Relaxed structures: LaRhAsO

One point defect at a time was put into LaRhAsO: As vacancy; Rh vacancy; La vacancy. The perfect cell has 32 atoms. Its lattice was held, and the atoms relaxed.

LaRhAsO (P4/nmm), relaxed in PBEsol:
{"group": "P4/nmm", "origin": 2, "cell": {"a": 4.076, "c": 8.484}, "sites": [["As", "2c", 0.25, 0.25, 0.8427], ["La", "2c", 0.25, 0.25, 0.359], ["O", "2b", 0.25, 0.75, 0.5], ["Rh", "2a", 0.25, 0.75, 0]]}

A neutral As vacancy in LaRhAsO (P4/nmm), 32-atom cell, relaxed in r2SCAN:
{"group": "I4mm", "cell": {"a": 8.225, "c": 17.249}, "sites": [["As", "2a", 0, 0, 0.9211], ["As", "4b", 0, 0.5, 0.4256], ["As", "8c", 0.2471, 0.2471, 0.5747], ["La", "2a", 0, 0, 0.1789], ["La", "2a", 0, 0, 0.6792], ["La", "4b", 0, 0.5, 0.1794], ["La", "8c", 0.2492, 0.2492, 0.82], ["O", "8d", 0, 0.2479, 0.2516], ["O", "8d", 0, 0.2509, 0.7501], ["Rh", "8d", 0, 0.2463, 0.9996], ["Rh", "8d", 0, 0.2546, 0.5014]]}

A neutral As vacancy in LaRhAsO (P4/nmm), 32-atom cell, relaxed in PBEsol:
{"group": "I4mm", "cell": {"a": 8.152, "c": 16.967}, "sites": [["As", "2a", 0, 0, 0.9193], ["As", "4b", 0, 0.5, 0.424], ["As", "8c", 0.2473, 0.2473, 0.5764], ["La", "2a", 0, 0, 0.1781], ["La", "2a", 0, 0, 0.6791], ["La", "4b", 0, 0.5, 0.1787], ["La", "8c", 0.2496, 0.2496, 0.8207], ["O", "8d", 0, 0.2479, 0.2513], ["O", "8d", 0, 0.251, 0.7502], ["Rh", "8d", 0, 0.2466, 0.9996], ["Rh", "8d", 0, 0.2524, 0.501]]}

A neutral Rh vacancy in LaRhAsO (P4/nmm), 32-atom cell, relaxed in r2SCAN:
{"group": "I-4m2", "cell": {"a": 8.225, "c": 17.249}, "sites": [["As", "8i", 0, 0.238, 0.0698], ["As", "8i", 0, 0.2504, 0.5764], ["La", "8i", 0, 0.2483, 0.8198], ["La", "8i", 0, 0.2522, 0.3206], ["O", "2c", 0, 0.5, 0.25], ["O", "2d", 0, 0.5, 0.75], ["O", "4e", 0, 0, 0.251], ["O", "8h", 0.249, 0.251, 0.25], ["Rh", "2b", 0, 0, 0.5], ["Rh", "4f", 0, 0.5, 0.0026], ["Rh", "8g", 0.2471, 0.2471, 0.5]]}

A neutral Rh vacancy in LaRhAsO (P4/nmm), 32-atom cell, relaxed in PBEsol:
{"group": "I-4m2", "cell": {"a": 8.152, "c": 16.967}, "sites": [["As", "8i", 0, 0.2272, 0.0686], ["As", "8i", 0, 0.2506, 0.5785], ["La", "8i", 0, 0.2477, 0.8203], ["La", "8i", 0, 0.2524, 0.3216], ["O", "2c", 0, 0.5, 0.25], ["O", "2d", 0, 0.5, 0.75], ["O", "4e", 0, 0, 0.252], ["O", "8h", 0.2485, 0.2515, 0.25], ["Rh", "2b", 0, 0, 0.5], ["Rh", "4f", 0, 0.5, 0.0026], ["Rh", "8g", 0.2454, 0.2454, 0.5]]}

A neutral La vacancy in LaRhAsO (P4/nmm), 32-atom cell, relaxed in r2SCAN:
{"group": "I4mm", "cell": {"a": 8.225, "c": 17.249}, "sites": [["As", "2a", 0, 0, 0.425], ["As", "2a", 0, 0, 0.9224], ["As", "4b", 0, 0.5, 0.4245], ["As", "8c", 0.2467, 0.2467, 0.076], ["La", "2a", 0, 0, 0.6792], ["La", "4b", 0, 0.5, 0.1829], ["La", "8c", 0.2459, 0.2459, 0.314], ["O", "8d", 0, 0.2448, 0.746], ["O", "8d", 0, 0.274, 0.2587], ["Rh", "8d", 0, 0.2498, 0.5013], ["Rh", "8d", 0, 0.2499, 0.9988]]}

A neutral La vacancy in LaRhAsO (P4/nmm), 32-atom cell, relaxed in PBEsol:
{"group": "I4mm", "cell": {"a": 8.152, "c": 16.967}, "sites": [["As", "2a", 0, 0, 0.423], ["As", "2a", 0, 0, 0.9199], ["As", "4b", 0, 0.5, 0.422], ["As", "8c", 0.2463, 0.2463, 0.0783], ["La", "2a", 0, 0, 0.6784], ["La", "4b", 0, 0.5, 0.182], ["La", "8c", 0.2463, 0.2463, 0.315], ["O", "8d", 0, 0.2451, 0.7463], ["O", "8d", 0, 0.2729, 0.2583], ["Rh", "8d", 0, 0.2498, 0.9986], ["Rh", "8d", 0, 0.25, 0.5013]]}
